Relaxed structures: Sc9Al6CN14

A second C atom was put on N sites at different distances from the first, in C-doped Sc3Al2N5. All runs used one cell of 30 atoms, in which the atoms and the lattice relaxed.

Sc9Al6CN14 (C2/m), spin-polarized, relaxed in PBEsol (GPAW):
{"group": "C2/m", "cell": {"a": 10.177, "b": 9.209, "c": 7.472, "beta": 119.38}, "sites": [["Al", "4i", 0.1007, 0.5, 0.9029], ["Al", "8j", 0.1021, 0.1656, 0.9018], ["C", "2a", 0, 0, 0], ["N", "4g", 0, 0.3383, 0], ["N", "4i", 0.0966, 0.5, 0.3936], ["N", "4i", 0.2008, 0, 0.8138], ["N", "8j", 0.0963, 0.1666, 0.392], ["N", "8j", 0.1971, 0.3324, 0.8151], ["Sc", "2c", 0, 0, 0.5], ["Sc", "4h", 0, 0.3325, 0.5], ["Sc", "4i", 0.2026, 0, 0.2952], ["Sc", "8j", 0.1983, 0.3331, 0.2904]]}

Sc9Al6C2N13 (Cm), close pair, relaxed in PBEsol (GPAW):
{"group": "Cm", "cell": {"a": 10.088, "b": 9.452, "c": 7.428, "beta": 119.09}, "sites": [["Al", "2a", 0.1049, 0.5, 0.9076], ["Al", "2a", 0.4032, 0, 0.1032], ["Al", "4b", 0.0977, 0.1998, 0.9012], ["Al", "4b", 0.3928, 0.3177, 0.1143], ["C", "2a", 0.0614, 0, 0.9106], ["C", "2a", 0.1838, 0, 0.8374], ["N", "2a", 0.096, 0.5, 0.3933], ["N", "2a", 0.3028, 0.5, 0.1806], ["N", "2a", 0.4007, 0, 0.6092], ["N", "4b", 0.0882, 0.1639, 0.3799], ["N", "4b", 0.206, 0.3386, 0.8246], ["N", "4b", 0.3032, 0.1702, 0.1949], ["N", "4b", 0.3956, 0.3208, 0.6011], ["N", "4b", 0.4998, 0.1616, 0.0007], ["Sc", "2a", 0.1915, 0, 0.2766], ["Sc", "2a", 0.3108, 0.5, 0.7179], ["Sc", "2a", 0.4958, 0.5, 0.5095], ["Sc", "4b", 0.1996, 0.3327, 0.3024], ["Sc", "4b", 0.2951, 0.1637, 0.7065], ["Sc", "4b", 0.4966, 0.1641, 0.5014]]}

Sc9Al6C2N13 (Cm), far pair, spin-polarized, relaxed in PBEsol (GPAW):
{"group": "Cm", "cell": {"a": 10.19, "b": 9.243, "c": 7.504, "beta": 119.56}, "sites": [["Al", "2a", 0.1017, 0.5, 0.9047], ["Al", "2a", 0.3994, 0, 0.0976], ["Al", "4b", 0.1015, 0.1656, 0.901], ["Al", "4b", 0.3983, 0.3347, 0.0989], ["C", "2a", 0.0003, 0, 0.0005], ["C", "2a", 0.4017, 0, 0.6041], ["N", "2a", 0.0972, 0.5, 0.3927], ["N", "2a", 0.2004, 0, 0.8146], ["N", "2a", 0.2989, 0.5, 0.1855], ["N", "4b", 0.0002, 0.3373, 0.0019], ["N", "4b", 0.0951, 0.1668, 0.3909], ["N", "4b", 0.198, 0.3323, 0.8157], ["N", "4b", 0.3021, 0.168, 0.1833], ["N", "4b", 0.4043, 0.3341, 0.6086], ["Sc", "2a", 0.0011, 0, 0.5013], ["Sc", "2a", 0.2011, 0, 0.293], ["Sc", "2a", 0.2972, 0.5, 0.7036], ["Sc", "4b", 0.0003, 0.3311, 0.4975], ["Sc", "4b", 0.1991, 0.3328, 0.2911], ["Sc", "4b", 0.3017, 0.1686, 0.7123]]}
